Relaxed structures: ZrV4W

In ZrV4W, every W atom was replaced by Mo or Hf. Each began in the structure of ZrV4W, and the atoms and the lattice relaxed within its symmetry.

ZrV4W (F-43m), relaxed in GAM (VASP):
{"group": "F-43m", "cell": {"a": 7.176}, "sites": [["V", "16e", 0.125, 0.125, 0.625], ["W", "4c", 0.25, 0.25, 0.25], ["Zr", "4a", 0, 0, 0]]}

ZrV4W (F-43m), relaxed in rev-vdW-DF2 (CP2K):
{"group": "F-43m", "cell": {"a": 7.125}, "sites": [["V", "16e", 0.125, 0.125, 0.625], ["W", "4c", 0.25, 0.25, 0.25], ["Zr", "4a", 0, 0, 0]]}

ZrV4Mo (F-43m), relaxed in GAM (VASP):
{"group": "F-43m", "cell": {"a": 7.195}, "sites": [["Mo", "4c", 0.25, 0.25, 0.25], ["V", "16e", 0.1251, 0.1251, 0.6251], ["Zr", "4a", 0, 0, 0]]}

ZrV4Mo (F-43m), relaxed in optB88-vdW (VASP):
{"group": "F-43m", "cell": {"a": 7.157}, "sites": [["Mo", "4c", 0.25, 0.25, 0.25], ["V", "16e", 0.1251, 0.1251, 0.6251], ["Zr", "4a", 0, 0, 0]]}

ZrV4Mo (F-43m), relaxed in r2SCAN+rVV10 (VASP):
{"group": "F-43m", "cell": {"a": 7.139}, "sites": [["Mo", "4c", 0.25, 0.25, 0.25], ["V", "16e", 0.1253, 0.1253, 0.6253], ["Zr", "4a", 0, 0, 0]]}

ZrV4Mo (F-43m), relaxed in rev-vdW-DF2 (CP2K):
{"group": "F-43m", "cell": {"a": 7.134}, "sites": [["Mo", "4c", 0.25, 0.25, 0.25], ["V", "16e", 0.1251, 0.1251, 0.6251], ["Zr", "4a", 0, 0, 0]]}

ZrV4Hf (F-43m), relaxed in GAM (VASP):
{"group": "F-43m", "cell": {"a": 7.372}, "sites": [["Hf", "4c", 0.25, 0.25, 0.25], ["V", "16e", 0.125, 0.125, 0.625], ["Zr", "4a", 0, 0, 0]]}

ZrV4Hf (F-43m), relaxed in optB88-vdW (VASP):
{"group": "F-43m", "cell": {"a": 7.3}, "sites": [["Hf", "4c", 0.25, 0.25, 0.25], ["V", "16e", 0.1249, 0.1249, 0.6249], ["Zr", "4a", 0, 0, 0]]}

ZrV4Hf (F-43m), relaxed in r2SCAN+rVV10 (VASP):
{"group": "F-43m", "cell": {"a": 7.291}, "sites": [["Hf", "4c", 0.25, 0.25, 0.25], ["V", "16e", 0.125, 0.125, 0.625], ["Zr", "4a", 0, 0, 0]]}

ZrV4Hf (F-43m), held on the lattice of ZrV4W, relaxed in r2SCAN (our DFT code):
{"group": "F-43m", "cell": {"a": 7.141}, "sites": [["Hf", "4c", 0.25, 0.25, 0.25], ["V", "16e", 0.1249, 0.1249, 0.6249], ["Zr", "4a", 0, 0, 0]]}

ZrV4Hf (F-43m), held on the lattice of ZrV4W, relaxed in PBEsol (our DFT code):
{"group": "F-43m", "cell": {"a": 7.086}, "sites": [["Hf", "4c", 0.25, 0.25, 0.25], ["V", "16e", 0.1249, 0.1249, 0.6249], ["Zr", "4a", 0, 0, 0]]}

ZrV4Hf (F-43m), held on the lattice of ZrV4W, relaxed in GAM (VASP):
{"group": "F-43m", "cell": {"a": 7.176}, "sites": [["Hf", "4c", 0.25, 0.25, 0.25], ["V", "16e", 0.1249, 0.1249, 0.6249], ["Zr", "4a", 0, 0, 0]]}

ZrV4Hf (F-43m), held on the lattice of ZrV4W, relaxed in optB88-vdW (VASP):
{"group": "F-43m", "cell": {"a": 7.147}, "sites": [["Hf", "4c", 0.25, 0.25, 0.25], ["V", "16e", 0.1249, 0.1249, 0.6249], ["Zr", "4a", 0, 0, 0]]}

ZrV4Hf (F-43m), held on the lattice of ZrV4W, relaxed in r2SCAN+rVV10 (VASP):
{"group": "F-43m", "cell": {"a": 7.124}, "sites": [["Hf", "4c", 0.25, 0.25, 0.25], ["V", "16e", 0.1249, 0.1249, 0.6249], ["Zr", "4a", 0, 0, 0]]}

ZrV4Hf (F-43m), held on the lattice of ZrV4W, relaxed in HSE06 (our DFT code):
{"group": "F-43m", "cell": {"a": 7.107}, "sites": [["Hf", "4c", 0.25, 0.25, 0.25], ["V", "16e", 0.1252, 0.1252, 0.6252], ["Zr", "4a", 0, 0, 0]]}

ZrV4Hf (F-43m), held on the lattice of ZrV4W, relaxed in rev-vdW-DF2 (CP2K):
{"group": "F-43m", "cell": {"a": 7.125}, "sites": [["Hf", "4c", 0.25, 0.25, 0.25], ["V", "16e", 0.1249, 0.1249, 0.6249], ["Zr", "4a", 0, 0, 0]]}
